Relaxed structures: La2PdCuGe2

One point defect at a time was put into La2PdCuGe2: Cu vacancy; Ge vacancy (next to 3 Pd); Pd interstitial. The perfect cell has 24 atoms. Its lattice was held, and the atoms relaxed.

A neutral Cu vacancy in La2PdCuGe2 (P-6m2), 24-atom cell, relaxed in r2SCAN:
{"group": "P-6m2", "cell": {"a": 8.626, "c": 8.451}, "sites": [["Cu", "3k", 0.5003, 0.0006, 0.5], ["Ge", "1a", 0, 0, 0], ["Ge", "1f", "2/3", "1/3", 0.5], ["Ge", "3j", 0.5012, 0.0025, 0], ["Ge", "3k", 0.1735, 0.347, 0.5], ["La", "2h", "1/3", "2/3", 0.2423], ["La", "6n", 0.3309, 0.1654, 0.2509], ["Pd", "1e", "2/3", "1/3", 0], ["Pd", "3j", 0.1663, 0.3326, 0]]}

A neutral Cu vacancy in La2PdCuGe2 (P-6m2), 24-atom cell, relaxed in PBEsol:
{"group": "P-6m2", "cell": {"a": 8.564, "c": 8.263}, "sites": [["Cu", "3k", 0.1672, 0.3344, 0.5], ["Ge", "1d", "1/3", "2/3", 0.5], ["Ge", "1e", "2/3", "1/3", 0], ["Ge", "3j", 0.1678, 0.3356, 0], ["Ge", "3k", 0.3211, 0.1606, 0.5], ["La", "2g", 0, 0, 0.2424], ["La", "6n", 0.5012, 0.0023, 0.2507], ["Pd", "1c", "1/3", "2/3", 0], ["Pd", "3j", 0.3342, 0.1671, 0]]}

A neutral Cu vacancy in La2PdCuGe2 (P-6m2), 24-atom cell, relaxed in r2SCAN+SOC:
{"group": "P-6m2", "cell": {"a": 8.627, "c": 8.443}, "sites": [["Cu", "3k", 0.5003, 0.0006, 0.5], ["Ge", "1a", 0, 0, 0], ["Ge", "1f", "2/3", "1/3", 0.5], ["Ge", "3j", 0.5012, 0.0025, 0], ["Ge", "3k", 0.1733, 0.3467, 0.5], ["La", "2h", "1/3", "2/3", 0.2426], ["La", "6n", 0.3308, 0.1654, 0.251], ["Pd", "1e", "2/3", "1/3", 0], ["Pd", "3j", 0.1663, 0.3326, 0]]}

A neutral Ge vacancy (next to 3 Pd) in La2PdCuGe2 (P-6m2), 24-atom cell, relaxed in r2SCAN (doubtful: the cell's symmetry or starting geometry may have kept it from a lower structure):
{"group": "P-6m2", "cell": {"a": 8.626, "c": 8.451}, "sites": [["Cu", "1b", 0, 0, 0.5], ["Cu", "3k", 0.0024, 0.5012, 0.5], ["Ge", "1f", "2/3", "1/3", 0.5], ["Ge", "3j", 0.0077, 0.5038, 0], ["Ge", "3k", 0.167, 0.3341, 0.5], ["La", "2h", "1/3", "2/3", 0.2376], ["La", "6n", 0.3385, 0.1692, 0.2475], ["Pd", "1e", "2/3", "1/3", 0], ["Pd", "3j", 0.1139, 0.2278, 0]]}

A neutral Ge vacancy (next to 3 Pd) in La2PdCuGe2 (P-6m2), 24-atom cell, relaxed in PBEsol (doubtful: the cell's symmetry or starting geometry may have kept it from a lower structure):
{"group": "P-6m2", "cell": {"a": 8.564, "c": 8.263}, "sites": [["Cu", "1b", 0, 0, 0.5], ["Cu", "3k", 0.002, 0.501, 0.5], ["Ge", "1f", "2/3", "1/3", 0.5], ["Ge", "3j", 0.0089, 0.5045, 0], ["Ge", "3k", 0.1672, 0.3345, 0.5], ["La", "2h", "1/3", "2/3", 0.241], ["La", "6n", 0.3379, 0.169, 0.2484], ["Pd", "1e", "2/3", "1/3", 0], ["Pd", "3j", 0.1165, 0.233, 0]]}

A neutral Ge vacancy (next to 3 Pd) in La2PdCuGe2 (P-6m2), 24-atom cell, relaxed in r2SCAN+SOC (doubtful: the cell's symmetry or starting geometry may have kept it from a lower structure):
{"group": "P-6m2", "cell": {"a": 8.627, "c": 8.443}, "sites": [["Cu", "1b", 0, 0, 0.5], ["Cu", "3k", 0.0023, 0.5012, 0.5], ["Ge", "1f", "2/3", "1/3", 0.5], ["Ge", "3j", 0.0076, 0.5038, 0], ["Ge", "3k", 0.1671, 0.3341, 0.5], ["La", "2h", "1/3", "2/3", 0.2379], ["La", "6n", 0.3384, 0.1692, 0.2477], ["Pd", "1e", "2/3", "1/3", 0], ["Pd", "3j", 0.114, 0.2281, 0]]}

A neutral Pd interstitial in La2PdCuGe2 (P-6m2), 24-atom cell, relaxed in r2SCAN:
25
Lattice="0 0 -8.4506 4.3128 -7.4701 0 -4.3128 -7.4701 0" pbc="T T T"
Pd 0.024 -12.506 -8.423
Pd -0.024 -5.036 -8.423
Ge -2.156 -6.394 -8.233
Pd 2.156 -8.653 -7.95
La -2.156 -11.159 -6.395
La -0.03 -7.525 -6.296
La -2.156 -3.84 -6.348
La 0.03 -0.055 -6.296
Ge 2.156 -8.753 -4.446
Cu -2.156 -6.347 -4.379
Ge -0.049 -12.491 -4.331
Cu 2.156 -6.266 -4.255
Ge 0.049 -5.021 -4.331
Ge -2.156 -8.802 -4.175
Cu 0.051 -10.016 -4.116
Cu -0.051 -2.546 -4.116
La -2.156 -4.419 -2.18
La -4.267 -7.457 -2.105
La -0.046 -7.457 -2.105
La 2.156 -3.802 -2.14
Pd 2.156 -9.332 -2.038
Ge 0.108 -10.014 -0.145
Pd -2.156 -8.886 -0.071
Ge 2.156 -6.226 -0.074
Ge -0.108 -2.544 -0.145

A neutral Pd interstitial in La2PdCuGe2 (P-6m2), 24-atom cell, relaxed in PBEsol:
25
Lattice="0 0 -8.2633 4.2821 -7.4168 0 -4.2821 -7.4168 0" pbc="T T T"
Pd 0.018 -12.412 -8.215
Pd -0.018 -4.995 -8.215
Ge -2.141 -6.356 -8.03
Pd 2.141 -8.612 -7.66
La -2.141 -11.056 -6.289
La -2.141 -3.834 -6.213
La -4.222 -7.476 -6.138
La -0.06 -7.476 -6.138
Ge 2.141 -8.683 -4.386
Ge -0.056 -12.385 -4.281
Cu -2.141 -6.306 -4.307
Ge 0.056 -4.968 -4.281
Cu 2.141 -6.22 -4.161
Ge -2.141 -8.754 -4.06
Cu 0.07 -9.937 -3.953
Cu -0.07 -2.52 -3.953
La -4.232 -7.367 -2.062
La -0.05 -7.367 -2.062
La -2.141 -4.414 -2.145
La 2.141 -3.809 -2.107
Pd 2.141 -9.265 -1.95
Ge 0.124 -9.938 -0.215
Ge -0.124 -2.521 -0.215
Pd -2.141 -8.832 -0.109
Ge 2.141 -6.211 -0.081

A neutral Pd interstitial in La2PdCuGe2 (P-6m2), 24-atom cell, relaxed in r2SCAN+SOC:
25
Lattice="0 0 -8.4435 4.3134 -7.471 0 -4.3134 -7.471 0" pbc="T T T"
Pd 0.022 -12.508 -8.415
Pd -0.022 -5.037 -8.415
Ge -2.157 -6.395 -8.227
Pd 2.157 -8.657 -7.94
La -2.157 -11.161 -6.39
La -0.031 -7.526 -6.291
La -2.157 -3.842 -6.342
La 0.031 -0.055 -6.291
Ge 2.157 -8.753 -4.445
Cu -2.157 -6.348 -4.374
Ge -0.049 -12.492 -4.327
Cu 2.157 -6.267 -4.254
Ge 0.049 -5.021 -4.327
Ge -2.157 -8.804 -4.173
Cu 0.052 -10.017 -4.112
Cu -0.052 -2.546 -4.112
La -2.157 -4.417 -2.177
La -4.266 -7.457 -2.104
La -0.047 -7.457 -2.104
La 2.157 -3.804 -2.138
Pd 2.157 -9.329 -2.035
Ge 0.108 -10.016 -0.148
Pd -2.157 -8.888 -0.071
Ge 2.157 -6.23 -0.073
Ge -0.108 -2.545 -0.148
